Crystal record: InAl3N2Sb2 (R3m)

InAl3N2Sb2 was modelled from InAl3P2Sb2 (R3m; itself made from AlP by substitution) by replacing P by N.

The geometry is from r2SCAN (our DFT code, 500 eV cutoff) under symmetry constraints. Values from the hybrid HSE06 (our DFT code), PBEsol (our DFT code) and the machine-learned potential PET-OMAD-S follow a separate relaxation.

Computing times, on virtual CPUs of a shared AMD EPYC server
Method | k-points | One run
r2SCAN (our DFT code) | 9×9×9 | 87 s on 1 CPU
PBEsol (our DFT code) | 9×9×9 | 47 s on 1 CPU
r2SCAN+rVV10 (VASP) | 9×9×9 | not given
TASK (VASP) | 9×9×9 | not given
HSE12s (VASP) | 5×5×5 | not given
HSE06 (our DFT code) | 9×9×9 | 74 s on 12 CPUs
PET-OMAD-S | n/a | under 1 s on 1 CPU
One run is the wall time to compute the 8-atom cell from scratch, at fixed geometry with those k-points, plus any analysis of its bands, orbitals and charges, which differs between methods.

HSE06 tends to make a metal's bands too wide and its moments too large, so a GGA is often nearer to measurement. The density of states is a broadened average over interpolated bands, and can be 20% or more from the value at the Fermi level itself.

The crystal is trigonal (R3m). Its primitive cell in JSON:
{"lattice_angstrom": [[-1.9077, -3.3042, 0.0], [3.8154, 0.0, 0.0], [0.0, 2.2028, 12.8212]], "species": ["Al", "Al", "Al", "N", "N", "In", "Sb", "Sb"], "fractional": [[0.4999, 0.2499, 0.7498], [0.0445, 0.5223, 0.5668], [0.5068, 0.7534, 0.2603], [0.5959, 0.298, 0.8939], [0.1411, 0.5706, 0.7117], [0.9604, 0.9802, 0.9406], [0.643, 0.8215, 0.4645], [0.1082, 0.0541, 0.1623]]}

Method | Formation energy (eV/atom) | Volume per atom (Å³) | Density of states at E_F (states/eV per atom) | Highest phonon at Γ (cm⁻¹)
r2SCAN | −0.139 | 20.20 | 0.15 | 712
HSE06 | −0.068 | 20.02 | 0.11 | 720
PBEsol | −0.061 | 19.63 | 0.32 | 694
PET-OMAD-S | −0.086 | 19.73 | n/a | 701

It has no band gap in r2SCAN. It has none in HSE06 either.

At 0 K, r2SCAN finds no imaginary vibration at the zone centre, though PBEsol finds almost no stiffness against one strain.